Relaxed structures: Sc3AlTe6

In Sc3AlTe6, every Sc atom was replaced by Ga, Y or Lu. Each began in the structure of Sc3AlTe6, and the atoms and the lattice relaxed within its symmetry.

Sc3AlTe6 (R-3), relaxed in PBEsol (VASP):
{"group": "R-3", "cell": {"a": 6.985, "c": 19.546}, "sites": [["Al", "3a", 0, 0, 0], ["Sc", "3b", 0, 0, 0.5], ["Sc", "6c", 0, 0, 0.169], ["Te", "18f", 0.0012, 0.6644, 0.2549]]}

Sc3AlTe6 (R-3), relaxed in SG4 (VASP):
{"group": "R-3", "cell": {"a": 6.936, "c": 19.491}, "sites": [["Al", "3a", 0, 0, 0], ["Sc", "3b", 0, 0, 0.5], ["Sc", "6c", 0, 0, 0.1676], ["Te", "18f", 0.0013, 0.6701, 0.4107]]}

AlGa3Te6 (R-3), unstable to distortion according to a learned potential, relaxed in PBEsol (VASP):
{"group": "R-3", "cell": {"a": 6.884, "c": 19.415}, "sites": [["Al", "3a", 0, 0, 0], ["Ga", "3b", 0, 0, 0.5], ["Ga", "6c", 0, 0, 0.1723], ["Te", "18f", 0, 0.3419, 0.7484]]}

AlGa3Te6 (R-3), unstable to distortion according to a learned potential, relaxed in SG4 (VASP):
{"group": "R-3", "cell": {"a": 6.827, "c": 19.345}, "sites": [["Al", "3a", 0, 0, 0], ["Ga", "3b", 0, 0, 0.5], ["Ga", "6c", 0, 0, 0.1704], ["Te", "18f", 0.0027, 0.6626, 0.2525]]}

Y3AlTe6 (R-3), relaxed in PBEsol (VASP):
{"group": "R-3", "cell": {"a": 7.315, "c": 20.038}, "sites": [["Al", "3a", 0, 0, 0], ["Te", "18f", 0.0065, 0.658, 0.7427], ["Y", "3b", 0, 0, 0.5], ["Y", "6c", 0, 0, 0.1733]]}

Y3AlTe6 (R-3), relaxed in SG4 (VASP):
{"group": "R-3", "cell": {"a": 7.261, "c": 20.02}, "sites": [["Al", "3a", 0, 0, 0], ["Te", "18f", 0.0044, 0.3449, 0.7415], ["Y", "3b", 0, 0, 0.5], ["Y", "6c", 0, 0, 0.1717]]}

Lu3AlTe6 (R-3), relaxed in PBEsol (VASP):
{"group": "R-3", "cell": {"a": 7.197, "c": 19.9}, "sites": [["Al", "3a", 0, 0, 0], ["Lu", "3b", 0, 0, 0.5], ["Lu", "6c", 0, 0, 0.1718], ["Te", "18f", 0.0038, 0.6596, 0.7438]]}

Lu3AlTe6 (R-3), relaxed in SG4 (VASP):
{"group": "R-3", "cell": {"a": 7.149, "c": 19.876}, "sites": [["Al", "3a", 0, 0, 0], ["Lu", "3b", 0, 0, 0.5], ["Lu", "6c", 0, 0, 0.1703], ["Te", "18f", 0.0018, 0.6609, 0.7426]]}

Y3AlTe6 (R-3), held on the lattice of Sc3AlTe6, relaxed in r2SCAN (VASP):
{"group": "R-3", "cell": {"a": 7.146, "c": 19.826}, "sites": [["Al", "3a", 0, 0, 0], ["Te", "18f", 0.0026, 0.6606, 0.7406], ["Y", "3b", 0, 0, 0.5], ["Y", "6c", 0, 0, 0.1715]]}

Y3AlTe6 (R-3), held on the lattice of Sc3AlTe6, relaxed in PBEsol (VASP):
{"group": "R-3", "cell": {"a": 6.986, "c": 19.54}, "sites": [["Al", "3a", 0, 0, 0], ["Te", "18f", 0.0011, 0.3379, 0.0716], ["Y", "3b", 0, 0, 0.5], ["Y", "6c", 0, 0, 0.1671]]}

Y3AlTe6 (R-3), held on the lattice of Sc3AlTe6, relaxed in SG4 (VASP):
{"group": "R-3", "cell": {"a": 6.936, "c": 19.499}, "sites": [["Al", "3a", 0, 0, 0], ["Te", "18f", 0.0002, 0.3402, 0.9294], ["Y", "3b", 0, 0, 0.5], ["Y", "6c", 0, 0, 0.166]]}
